Relaxed structures: CdS

Biaxial strain was applied to CdS in the (11-20) plane. Positive strain is tensile. The atoms and the rest of the lattice relaxed, so that the only stress is the imposed one.

CdS (P63mc), +0.5% biaxial strain in the (11-20) plane, relaxed in r2SCAN (VASP):
{"group": "Cmc2_1", "cell": {"a": 4.144, "b": 7.255, "c": 6.808}, "sites": [["Cd", "4a", 0, 0.3333, 0.5003], ["S", "4a", 0, 0.335, 0.1247]]}

CdS (P63mc), +0.5% biaxial strain in the (11-20) plane, relaxed in PBEsol (Quantum ESPRESSO):
{"group": "Cmc2_1", "cell": {"a": 4.108, "b": 7.191, "c": 6.755}, "sites": [["Cd", "4a", 0, 0.3333, 0.5002], ["S", "4a", 0, 0.3349, 0.1248]]}

CdS (P63mc), +0.5% biaxial strain in the (11-20) plane, relaxed in LDA (SIESTA):
{"group": "Cmc2_1", "cell": {"a": 4.064, "b": 7.117, "c": 6.686}, "sites": [["Cd", "4a", 0, 0.3331, 0.5], ["S", "4a", 0, 0.3352, 0.125]]}

CdS (P63mc), +1% biaxial strain in the (11-20) plane, relaxed in r2SCAN (VASP):
{"group": "Cmc2_1", "cell": {"a": 4.121, "b": 7.291, "c": 6.841}, "sites": [["Cd", "4a", 0, 0.3334, 0.4997], ["S", "4a", 0, 0.3364, 0.1253]]}

CdS (P63mc), +1% biaxial strain in the (11-20) plane, relaxed in PBEsol (Quantum ESPRESSO):
{"group": "Cmc2_1", "cell": {"a": 4.085, "b": 7.226, "c": 6.789}, "sites": [["Cd", "4a", 0, 0.3334, 0.4996], ["S", "4a", 0, 0.3364, 0.1254]]}

CdS (P63mc), +1% biaxial strain in the (11-20) plane, relaxed in LDA (SIESTA):
{"group": "Cmc2_1", "cell": {"a": 4.04, "b": 7.152, "c": 6.719}, "sites": [["Cd", "4a", 0, 0.333, 0.4994], ["S", "4a", 0, 0.3369, 0.1256]]}

CdS (P63mc), +1.5% biaxial strain in the (11-20) plane, relaxed in r2SCAN (VASP):
{"group": "Cmc2_1", "cell": {"a": 4.099, "b": 7.327, "c": 6.875}, "sites": [["Cd", "4a", 0, 0.3336, 0.4992], ["S", "4a", 0, 0.3378, 0.1258]]}

CdS (P63mc), +1.5% biaxial strain in the (11-20) plane, relaxed in PBEsol (Quantum ESPRESSO):
{"group": "Cmc2_1", "cell": {"a": 4.063, "b": 7.262, "c": 6.822}, "sites": [["Cd", "4a", 0, 0.3335, 0.499], ["S", "4a", 0, 0.3377, 0.126]]}

CdS (P63mc), +1.5% biaxial strain in the (11-20) plane, relaxed in LDA (SIESTA):
{"group": "Cmc2_1", "cell": {"a": 4.017, "b": 7.187, "c": 6.752}, "sites": [["Cd", "4a", 0, 0.3329, 0.4989], ["S", "4a", 0, 0.3385, 0.1261]]}

CdS (P63mc), +1.5% biaxial strain in the (11-20) plane, other dimensions held, relaxed in r2SCAN (VASP):
{"group": "Cmc2_1", "cell": {"a": 4.168, "b": 7.327, "c": 6.875}, "sites": [["Cd", "4a", 0, 0.3334, 0.5001], ["S", "4a", 0, 0.3354, 0.1249]]}

CdS (P63mc), +1.5% biaxial strain in the (11-20) plane, other dimensions held, relaxed in PBEsol (Quantum ESPRESSO):
{"group": "Cmc2_1", "cell": {"a": 4.131, "b": 7.262, "c": 6.822}, "sites": [["Cd", "4a", 0, 0.3333, 0.5], ["S", "4a", 0, 0.3355, 0.125]]}

CdS (P63mc), +1.5% biaxial strain in the (11-20) plane, other dimensions held, relaxed in LDA (SIESTA):
{"group": "Cmc2_1", "cell": {"a": 4.088, "b": 7.187, "c": 6.752}, "sites": [["Cd", "4a", 0, 0.3332, 0.4999], ["S", "4a", 0, 0.3356, 0.1251]]}
